Relaxed structures: Ni8CuAu3

Hydrostatic pressure was applied to Ni8CuAu3. The atoms and the lattice relaxed at each pressure.

Ni8CuAu3 (P-6m2), spin-polarized, unstable to distortion according to a learned potential, relaxed in PBEsol (VASP):
{"group": "P-6m2", "cell": {"a": 4.172, "c": 9.9}, "sites": [["Au", "1a", 0, 0, 0], ["Au", "2h", "1/3", "2/3", 0.2504], ["Cu", "1b", 0, 0, 0.5], ["Ni", "1c", "1/3", "2/3", 0], ["Ni", "1d", "1/3", "2/3", 0.5], ["Ni", "2g", 0, 0, 0.2621], ["Ni", "2i", "2/3", "1/3", 0.1266], ["Ni", "2i", "2/3", "1/3", 0.3799]]}

Ni8CuAu3 (P-6m2), at 1.5 GPa, spin-polarized, relaxed in PBEsol (VASP):
{"group": "P-6m2", "cell": {"a": 4.161, "c": 9.874}, "sites": [["Au", "1a", 0, 0, 0], ["Au", "2h", "1/3", "2/3", 0.2504], ["Cu", "1b", 0, 0, 0.5], ["Ni", "1c", "1/3", "2/3", 0], ["Ni", "1d", "1/3", "2/3", 0.5], ["Ni", "2g", 0, 0, 0.2622], ["Ni", "2i", "2/3", "1/3", 0.1266], ["Ni", "2i", "2/3", "1/3", 0.3799]]}

Ni8CuAu3 (P-6m2), at 3 GPa, spin-polarized, relaxed in PBEsol (VASP):
{"group": "P-6m2", "cell": {"a": 4.151, "c": 9.848}, "sites": [["Au", "1a", 0, 0, 0], ["Au", "2h", "1/3", "2/3", 0.2503], ["Cu", "1b", 0, 0, 0.5], ["Ni", "1c", "1/3", "2/3", 0], ["Ni", "1d", "1/3", "2/3", 0.5], ["Ni", "2g", 0, 0, 0.2622], ["Ni", "2i", "2/3", "1/3", 0.1266], ["Ni", "2i", "2/3", "1/3", 0.3799]]}

Ni8CuAu3 (P-6m2), at 6 GPa, spin-polarized, relaxed in PBEsol (VASP):
{"group": "P-6m2", "cell": {"a": 4.132, "c": 9.8}, "sites": [["Au", "1a", 0, 0, 0], ["Au", "2h", "1/3", "2/3", 0.2503], ["Cu", "1b", 0, 0, 0.5], ["Ni", "1c", "1/3", "2/3", 0], ["Ni", "1d", "1/3", "2/3", 0.5], ["Ni", "2g", 0, 0, 0.2623], ["Ni", "2i", "2/3", "1/3", 0.1266], ["Ni", "2i", "2/3", "1/3", 0.3799]]}
